Relaxed structures: BaAl2HfO6

In BaAl2HfO6, every Ba atom was replaced by Ca, Sr or Pb. Each began in the structure of BaAl2HfO6, and the atoms and the lattice relaxed within its symmetry.

BaAl2HfO6 (I-42m), unstable to distortion according to a learned potential, relaxed in r2SCAN (VASP):
{"group": "I-42m", "cell": {"a": 5.313, "c": 7.564}, "sites": [["Al", "4d", 0, 0.5, 0.25], ["Ba", "2b", 0, 0, 0.5], ["Hf", "2a", 0, 0, 0], ["O", "4c", 0, 0.5, 0], ["O", "8i", 0.1834, 0.1834, 0.791]]}

BaAl2HfO6 (I-42m), unstable to distortion according to a learned potential, relaxed in PBEsol (VASP):
{"group": "I-42m", "cell": {"a": 5.292, "c": 7.57}, "sites": [["Al", "4d", 0, 0.5, 0.25], ["Ba", "2b", 0, 0, 0.5], ["Hf", "2a", 0, 0, 0], ["O", "4c", 0, 0.5, 0], ["O", "8i", 0.1832, 0.1832, 0.7909]]}

CaAl2HfO6 (I-42m), unstable to distortion according to a learned potential, relaxed in r2SCAN (VASP):
{"group": "I-42m", "cell": {"a": 5.132, "c": 7.364}, "sites": [["Al", "4d", 0, 0.5, 0.25], ["Ca", "2b", 0, 0, 0.5], ["Hf", "2a", 0, 0, 0], ["O", "4c", 0, 0.5, 0], ["O", "8i", 0.18, 0.18, 0.7767]]}

SrAl2HfO6 (I-42m), unstable to distortion according to a learned potential, relaxed in r2SCAN (VASP):
{"group": "I-42m", "cell": {"a": 5.196, "c": 7.468}, "sites": [["Al", "4d", 0, 0.5, 0.25], ["Hf", "2a", 0, 0, 0], ["O", "4c", 0, 0.5, 0], ["O", "8i", 0.1827, 0.1827, 0.7837], ["Sr", "2b", 0, 0, 0.5]]}

PbAl2HfO6 (I-42m), unstable to distortion according to a learned potential, relaxed in r2SCAN (VASP):
{"group": "I-42m", "cell": {"a": 5.225, "c": 7.538}, "sites": [["Al", "4d", 0, 0.5, 0.25], ["Hf", "2a", 0, 0, 0], ["O", "4c", 0, 0.5, 0], ["O", "8i", 0.1819, 0.1819, 0.7859], ["Pb", "2b", 0, 0, 0.5]]}

SrAl2HfO6 (I-42m), held on the lattice of BaAl2HfO6, relaxed in r2SCAN (VASP):
{"group": "I-42m", "cell": {"a": 5.313, "c": 7.564}, "sites": [["Al", "4d", 0, 0.5, 0.25], ["Hf", "2a", 0, 0, 0], ["O", "4c", 0, 0.5, 0], ["O", "8i", 0.1809, 0.1809, 0.7859], ["Sr", "2b", 0, 0, 0.5]]}

SrAl2HfO6 (I-42m), held on the lattice of BaAl2HfO6, relaxed in PBEsol (VASP):
{"group": "I-42m", "cell": {"a": 5.292, "c": 7.57}, "sites": [["Al", "4d", 0, 0.5, 0.25], ["Hf", "2a", 0, 0, 0], ["O", "4c", 0, 0.5, 0], ["O", "8i", 0.1806, 0.1806, 0.786], ["Sr", "2b", 0, 0, 0.5]]}
